Relaxed structures: Hf2Zr3Pb

The amount of Ti in Hf2Zr3Pb was varied, by putting it in place of one Zr atom (next to 6 Hf and 6 Zr) in cells of 24 and 12 atoms. In each cell the atoms and the lattice relaxed.

Ti substituting for Zr (next to 6 Hf and 6 Zr) in Hf2Zr3Pb (P-6m2), 8.33% Ti, relaxed in PBEsol (Quantum ESPRESSO):
{"group": "P-6m2", "cell": {"a": 6.449, "c": 14.972}, "sites": [["Hf", "2i", "2/3", "1/3", 0.1666], ["Hf", "6n", 0.1649, 0.3298, 0.1637], ["Pb", "1f", "2/3", "1/3", 0.5], ["Pb", "3k", 0.1664, 0.3329, 0.5], ["Ti", "1a", 0, 0, 0], ["Zr", "2g", 0, 0, 0.3288], ["Zr", "3j", 0.5018, 0.0037, 0], ["Zr", "6n", 0.0017, 0.5008, 0.3293]]}

Ti substituting for Zr (next to 6 Hf and 6 Zr) in Hf2Zr3Pb (P-6m2), 16.7% Ti, relaxed in PBEsol (Quantum ESPRESSO):
12
Lattice="3.2162 0 0 -1.6081 2.7853 0 0 0 29.7882" pbc="T T T"
Ti 1.608 0.928 0
Hf 0 0 2.306
Zr 1.608 0.928 4.786
Pb 0 0 7.347
Zr 1.608 0.928 9.909
Hf 0 0 12.378
Zr 1.608 0.928 14.894
Hf 0 0 17.41
Zr 1.608 0.928 19.88
Pb 0 0 22.442
Zr 1.608 0.928 25.002
Hf 0 0 27.482
